Relaxed structures: La4IrPdTe2

One point defect at a time was put into La4IrPdTe2: Pd-on-Te antisite (site 2 of 2); La vacancy (next to 1 Ir, 2 Pd and 3 Te); C interstitial. The perfect cell has 32 atoms. Its lattice was held, and the atoms relaxed.

A neutral Pd-on-Te antisite (site 2 of 2) in La4IrPdTe2 (P2/m), 32-atom cell, relaxed in r2SCAN:
{"group": "C2/m", "cell": {"a": 14.932, "b": 17.265, "c": 9.185, "beta": 123.13}, "sites": [["Ir", "2a", 0, 0, 0], ["Ir", "2b", 0, 0.5, 0], ["Ir", "4g", 0, 0.2455, 0], ["La", "4i", 0.2302, 0, 0.2143], ["La", "4i", 0.2451, 0.5, 0.2267], ["La", "8j", 0.0081, 0.1216, 0.7783], ["La", "8j", 0.0102, 0.3771, 0.7943], ["La", "8j", 0.2277, 0.2478, 0.2094], ["Pd", "2c", 0, 0, 0.5], ["Pd", "8j", 0.2484, 0.1241, 0.9967], ["Te", "2d", 0, 0.5, 0.5], ["Te", "4h", 0, 0.2519, 0.5], ["Te", "8j", 0.2486, 0.3744, 0.4966]]}

A neutral Pd-on-Te antisite (site 2 of 2) in La4IrPdTe2 (P2/m), 32-atom cell, relaxed in PBEsol:
{"group": "C2/m", "cell": {"a": 14.676, "b": 16.961, "c": 9.051, "beta": 122.91}, "sites": [["Ir", "2a", 0, 0, 0], ["Ir", "2b", 0, 0.5, 0], ["Ir", "4g", 0, 0.245, 0], ["La", "4i", 0.2323, 0, 0.2158], ["La", "4i", 0.2438, 0.5, 0.2258], ["La", "8j", 0.0076, 0.1212, 0.7771], ["La", "8j", 0.0103, 0.376, 0.7932], ["La", "8j", 0.2301, 0.2482, 0.2117], ["Pd", "2c", 0, 0, 0.5], ["Pd", "8j", 0.2484, 0.1243, 0.997], ["Te", "2d", 0, 0.5, 0.5], ["Te", "4h", 0, 0.2518, 0.5], ["Te", "8j", 0.248, 0.3742, 0.497]]}

A neutral La vacancy (next to 1 Ir, 2 Pd and 3 Te) in La4IrPdTe2 (P2/m), 32-atom cell, relaxed in r2SCAN:
31
Lattice="5.0129 0 7.6961 -7.4659 8.6325 -0.0071 -7.4659 -8.6325 -0.0071" pbc="T T T"
Ir -0.012 0 0.005
Ir -7.458 0 0.061
La -9.855 -4.416 1.607
La -6.286 -2.126 1.619
La -9.818 0 1.636
La -6.286 2.126 1.619
La -9.855 4.416 1.607
La -6.246 -6.478 1.672
La -2.349 0 1.689
La -6.246 6.478 1.672
Te -4.955 -4.276 3.847
Te -8.693 -2.195 3.829
Te -12.393 0 3.819
Te -8.693 2.195 3.829
Te -4.955 4.276 3.847
Te -1.195 -2.128 3.874
Te -4.963 0 3.854
Te -1.195 2.128 3.874
La -3.69 -6.509 6.019
La -7.587 0 6.043
La -3.69 6.509 6.019
La -0.077 -4.25 6.053
La -3.597 -2.131 6.074
La -3.597 2.131 6.074
La -0.077 4.25 6.053
Pd 1.207 -1.951 7.632
Pd 1.207 1.951 7.632
Ir -2.447 -4.319 7.68
Pd -6.188 -2.185 7.67
Pd -6.188 2.185 7.67
Ir -2.447 4.319 7.68

A neutral La vacancy (next to 1 Ir, 2 Pd and 3 Te) in La4IrPdTe2 (P2/m), 32-atom cell, relaxed in PBEsol:
31
Lattice="4.9189 0 7.5977 -7.3381 8.4806 0.0009 -7.3381 -8.4806 0.0009" pbc="T T T"
Ir -7.353 -4.267 0.011
Ir -7.027 0 0.004
Ir -0.027 0 0.006
Ir -7.353 4.267 0.011
La -6.134 -6.35 1.644
La -9.693 -4.337 1.619
La -9.575 0 1.607
La -9.693 4.337 1.619
La -6.134 6.35 1.644
La -6.136 -2.072 1.659
La -2.402 0 1.671
La -6.136 2.072 1.659
Te -12.161 0 3.728
Te -4.858 -4.21 3.834
Te -8.565 -2.174 3.82
Te -1.154 -2.066 3.822
Te -1.154 2.066 3.822
Te -8.565 2.174 3.82
Te -4.858 4.21 3.834
Te -4.87 0 3.887
La -3.696 -6.439 5.965
La -0.064 -4.122 5.993
La -3.476 -2.083 6.036
La -7.44 0 5.98
La -3.476 2.083 6.036
La -0.064 4.122 5.993
La -3.696 6.439 5.965
Pd 0.902 -1.496 7.378
Pd 0.902 1.496 7.378
Pd -6.051 -2.156 7.592
Pd -6.051 2.156 7.592

A neutral C interstitial in La4IrPdTe2 (P2/m), 32-atom cell, relaxed in r2SCAN:
33
Lattice="5.0129 0 7.6961 -7.4659 8.6325 -0.0071 -7.4659 -8.6325 -0.0071" pbc="T T T"
Pd -4.195 3.216 0.966
La -2.61 0.24 1.317
La -6.132 -6.596 1.504
La -6.115 -2.279 1.486
La -9.867 -0.158 1.494
La -6.541 1.852 1.5
La -9.804 4.26 1.485
La -6.257 6.359 1.479
La -9.367 -4.203 1.617
Te -4.858 4.178 3.544
Te -1.234 -2.142 3.621
Te -4.867 -4.419 3.731
Te -4.953 -0.063 3.701
Te -1.163 2.025 3.679
Te -4.885 8.456 3.721
Te -8.484 -2.176 3.839
Te -8.801 2.043 3.776
La -0.054 -4.357 5.812
La -3.593 -2.188 5.887
La 0.133 0.02 5.932
La -3.646 2.102 5.89
La 0.137 3.982 5.902
La -3.529 6.282 5.931
La -3.803 -6.615 6.01
La -7.491 -0.05 6.008
C 1.295 1.832 7.15
Ir -2.291 -4.382 7.526
Pd 1.37 -2.262 7.522
Ir -2.476 -0.14 7.545
Pd -6.123 2.116 7.545
Pd -6.122 -2.373 7.597
Ir -9.894 -0.091 7.566
Ir -2.402 4.165 7.559

A neutral C interstitial in La4IrPdTe2 (P2/m), 32-atom cell, relaxed in PBEsol:
33
Lattice="4.9189 0 7.5977 -7.3381 8.4806 0.0009 -7.3381 -8.4806 0.0009" pbc="T T T"
Pd -4.189 3.262 0.915
La -2.597 0.24 1.314
La -6.047 -6.484 1.49
La -6.003 -2.239 1.473
La -9.716 -0.165 1.486
La -6.417 1.798 1.532
La -9.612 4.183 1.476
La -6.132 6.247 1.482
La -9.208 -4.133 1.642
Te -4.762 4.096 3.527
Te -1.221 -2.092 3.574
Te -1.157 1.959 3.633
Te -4.778 -4.356 3.659
Te -4.863 -0.076 3.689
Te -4.812 8.318 3.685
Te -8.333 -2.1 3.794
Te -8.675 2 3.751
La -0.017 -4.276 5.709
La -3.549 -2.202 5.811
La -3.566 2.052 5.835
La 0.113 3.939 5.769
La -3.762 -6.489 5.947
La -7.35 -0.041 5.949
La 0.111 0.004 5.859
La -3.47 6.194 5.855
C 1.229 1.823 7.083
Ir -2.247 -4.319 7.425
Pd 1.349 -2.221 7.425
Pd -6.026 -2.357 7.508
Ir -2.44 -0.165 7.452
Pd -6.022 2.087 7.463
Ir -2.317 4.079 7.478
Ir -2.416 8.393 7.494
